Trigonal MoReSn2S8 from first principles

The starting structure is that of MoS2 (P6_3/mmc), with 1/2 of the Mo replaced by Sn and 1/4 of the Mo replaced by Re in one ordered arrangement.

VASP relaxed the cell in PBE+D3(BJ), with PBE PAW potentials (S, Mo_sv, Sn_d, Re), a 450 eV cutoff, Gaussian smearing of 0.1 eV.

Computing times, on virtual CPUs of a shared server
Method | k-points | One run
PBE+D3(BJ) (VASP) | 10×10×1 | 4.1 min on 4 CPUs
One run is the wall time to compute the 12-atom cell from scratch, at fixed geometry with those k-points, plus any analysis of its bands, orbitals and charges, which differs between methods.

The density of states is a broadened average over interpolated bands, and can be 20% or more from the value at the Fermi level itself. The formation energy's elemental references include the S8 molecule.

The crystal is trigonal (P3m1). Its primitive cell in POSCAR format:
MoReSn2S8
1.0
-1.696 2.9375 0
-1.696 -2.9375 0
0 0 23.5841
S Mo Sn Re
8 1 2 1
Direct
0 0 0.6931
0.3333 0.6667 0.8089
0 0 0.5539
0.3333 0.6667 0.9483
0 0 0.1859
0.3333 0.6667 0.3089
0 0 0.0658
0.3333 0.6667 0.4353
0 0 0.372
0 0 0.8783
0.3333 0.6667 0.6236
0.3333 0.6667 0.1259

Property | PBE+D3(BJ)
Formation energy (eV/atom) | −0.385
Volume per atom (Å³) | 19.58
Density of states within 0.4 eV of E_F (states/eV per atom) | 0.22

It has no band gap in PBE+D3(BJ), and the states at the Fermi level are mainly Re d.